Relaxed structures: Na2PtSe2

A uniaxial stress strained Na2PtSe2 along [010]. Positive strain is tensile. The atoms and the rest of the lattice relaxed, so that the only stress is the imposed one.

Na2PtSe2 (Cmc21), relaxed in HSE06 (our DFT code):
{"group": "Cmc2_1", "cell": {"a": 3.703, "b": 10.815, "c": 11.385}, "sites": [["Na", "4a", 0, 0.0638, 0.9971], ["Na", "4a", 0, 0.325, 0.7706], ["Pt", "4a", 0, 0.3646, 0.1169], ["Se", "4a", 0, 0.0511, 0.7362], ["Se", "4a", 0, 0.2198, 0.4973]]}

Na2PtSe2 (Cmc21), -1.2% uniaxial strain along [010], relaxed in HSE06 (our DFT code):
{"group": "Cmc2_1", "cell": {"a": 3.708, "b": 10.684, "c": 11.456}, "sites": [["Na", "4a", 0, 0.0643, 0.9972], ["Na", "4a", 0, 0.3273, 0.7706], ["Pt", "4a", 0, 0.3642, 0.1169], ["Se", "4a", 0, 0.0528, 0.7366], ["Se", "4a", 0, 0.2189, 0.4968]]}

Na2PtSe2 (Cmc21), -1.2% uniaxial strain along [010], relaxed in PBEsol (our DFT code):
{"group": "Cmc2_1", "cell": {"a": 3.707, "b": 10.579, "c": 11.305}, "sites": [["Na", "4a", 0, 0.0639, 0.0006], ["Na", "4a", 0, 0.333, 0.7695], ["Pt", "4a", 0, 0.3608, 0.1161], ["Se", "4a", 0, 0.0587, 0.7389], ["Se", "4a", 0, 0.2196, 0.4931]]}

Na2PtSe2 (Cmc21), -1.2% uniaxial strain along [010], relaxed in r2SCAN (our DFT code):
{"group": "Cmc2_1", "cell": {"a": 3.714, "b": 10.618, "c": 11.373}, "sites": [["Na", "4a", 0, 0.0623, 0.9988], ["Na", "4a", 0, 0.3276, 0.7703], ["Pt", "4a", 0, 0.3626, 0.1165], ["Se", "4a", 0, 0.0527, 0.7378], ["Se", "4a", 0, 0.2217, 0.4949]]}

Na2PtSe2 (Cmc21), -1.2% uniaxial strain along [010], relaxed in LDA (SIESTA):
{"group": "Cmc2_1", "cell": {"a": 3.683, "b": 10.324, "c": 11.041}, "sites": [["Na", "4a", 0, 0.0579, 0.0052], ["Na", "4a", 0, 0.3391, 0.7692], ["Pt", "4a", 0, 0.3545, 0.1146], ["Se", "4a", 0, 0.0638, 0.7439], ["Se", "4a", 0, 0.2276, 0.4853]]}

Na2PtSe2 (Cmc21), +1.2% uniaxial strain along [010], relaxed in HSE06 (our DFT code):
{"group": "Cmc2_1", "cell": {"a": 3.699, "b": 10.943, "c": 11.31}, "sites": [["Na", "4a", 0, 0.0634, 0.9968], ["Na", "4a", 0, 0.3229, 0.7707], ["Pt", "4a", 0, 0.365, 0.1169], ["Se", "4a", 0, 0.0496, 0.7358], ["Se", "4a", 0, 0.2208, 0.498]]}

Na2PtSe2 (Cmc21), +1.2% uniaxial strain along [010], relaxed in PBEsol (our DFT code):
{"group": "Cmc2_1", "cell": {"a": 3.696, "b": 10.836, "c": 11.189}, "sites": [["Na", "4a", 0, 0.0629, 0.9999], ["Na", "4a", 0, 0.3278, 0.7695], ["Pt", "4a", 0, 0.362, 0.1163], ["Se", "4a", 0, 0.0549, 0.738], ["Se", "4a", 0, 0.2211, 0.4945]]}

Na2PtSe2 (Cmc21), +1.2% uniaxial strain along [010], relaxed in r2SCAN (our DFT code):
{"group": "Cmc2_1", "cell": {"a": 3.704, "b": 10.876, "c": 11.245}, "sites": [["Na", "4a", 0, 0.0614, 0.9981], ["Na", "4a", 0, 0.3231, 0.7703], ["Pt", "4a", 0, 0.3637, 0.1165], ["Se", "4a", 0, 0.0494, 0.7371], ["Se", "4a", 0, 0.2233, 0.4962]]}

Na2PtSe2 (Cmc21), +1.2% uniaxial strain along [010], relaxed in LDA (SIESTA):
{"group": "Cmc2_1", "cell": {"a": 3.668, "b": 10.575, "c": 10.948}, "sites": [["Na", "4a", 0, 0.0571, 0.0045], ["Na", "4a", 0, 0.3333, 0.7689], ["Pt", "4a", 0, 0.3561, 0.1148], ["Se", "4a", 0, 0.0595, 0.7431], ["Se", "4a", 0, 0.2289, 0.4869]]}

Na2PtSe2 (Cmc21), +2.4% uniaxial strain along [010], relaxed in HSE06 (our DFT code):
{"group": "Cmc2_1", "cell": {"a": 3.695, "b": 11.073, "c": 11.238}, "sites": [["Na", "4a", 0, 0.0632, 0.9966], ["Na", "4a", 0, 0.321, 0.771], ["Pt", "4a", 0, 0.3653, 0.1169], ["Se", "4a", 0, 0.0482, 0.7352], ["Se", "4a", 0, 0.2217, 0.4986]]}

Na2PtSe2 (Cmc21), +2.4% uniaxial strain along [010], relaxed in PBEsol (our DFT code):
{"group": "Cmc2_1", "cell": {"a": 3.691, "b": 10.965, "c": 11.131}, "sites": [["Na", "4a", 0, 0.0625, 0.9996], ["Na", "4a", 0, 0.3256, 0.7696], ["Pt", "4a", 0, 0.3625, 0.1163], ["Se", "4a", 0, 0.0533, 0.7375], ["Se", "4a", 0, 0.222, 0.4952]]}

Na2PtSe2 (Cmc21), +2.4% uniaxial strain along [010], relaxed in r2SCAN (our DFT code):
{"group": "Cmc2_1", "cell": {"a": 3.7, "b": 11.005, "c": 11.182}, "sites": [["Na", "4a", 0, 0.0612, 0.9979], ["Na", "4a", 0, 0.3211, 0.7705], ["Pt", "4a", 0, 0.3642, 0.1165], ["Se", "4a", 0, 0.0481, 0.7366], ["Se", "4a", 0, 0.224, 0.4968]]}

Na2PtSe2 (Cmc21), +2.4% uniaxial strain along [010], relaxed in LDA (SIESTA):
{"group": "Cmc2_1", "cell": {"a": 3.661, "b": 10.7, "c": 10.905}, "sites": [["Na", "4a", 0, 0.0571, 0.004], ["Na", "4a", 0, 0.3306, 0.7687], ["Pt", "4a", 0, 0.3571, 0.115], ["Se", "4a", 0, 0.0573, 0.7427], ["Se", "4a", 0, 0.2293, 0.4878]]}

Na2PtSe2 (Cmc21), +2.4% uniaxial strain along [010], other dimensions held, relaxed in HSE06 (our DFT code):
{"group": "Cmc2_1", "cell": {"a": 3.703, "b": 11.073, "c": 11.384}, "sites": [["Na", "4a", 0, 0.0634, 0.9963], ["Na", "4a", 0, 0.3212, 0.7704], ["Pt", "4a", 0, 0.3658, 0.1172], ["Se", "4a", 0, 0.049, 0.7348], ["Se", "4a", 0, 0.2201, 0.4995]]}

Na2PtSe2 (Cmc21), +2.4% uniaxial strain along [010], other dimensions held, relaxed in PBEsol (our DFT code):
{"group": "Cmc2_1", "cell": {"a": 3.701, "b": 10.965, "c": 11.247}, "sites": [["Na", "4a", 0, 0.063, 0.9992], ["Na", "4a", 0, 0.3255, 0.7692], ["Pt", "4a", 0, 0.363, 0.1165], ["Se", "4a", 0, 0.0538, 0.737], ["Se", "4a", 0, 0.2204, 0.4962]]}

Na2PtSe2 (Cmc21), +2.4% uniaxial strain along [010], other dimensions held, relaxed in r2SCAN (our DFT code):
{"group": "Cmc2_1", "cell": {"a": 3.709, "b": 11.005, "c": 11.308}, "sites": [["Na", "4a", 0, 0.0615, 0.9976], ["Na", "4a", 0, 0.3212, 0.7701], ["Pt", "4a", 0, 0.3645, 0.1168], ["Se", "4a", 0, 0.0487, 0.7361], ["Se", "4a", 0, 0.2225, 0.4977]]}

Na2PtSe2 (Cmc21), +2.4% uniaxial strain along [010], other dimensions held, relaxed in LDA (SIESTA):
{"group": "Cmc2_1", "cell": {"a": 3.676, "b": 10.7, "c": 10.993}, "sites": [["Na", "4a", 0, 0.0581, 0.0035], ["Na", "4a", 0, 0.3303, 0.7688], ["Pt", "4a", 0, 0.3579, 0.1152], ["Se", "4a", 0, 0.0572, 0.7419], ["Se", "4a", 0, 0.2276, 0.4888]]}
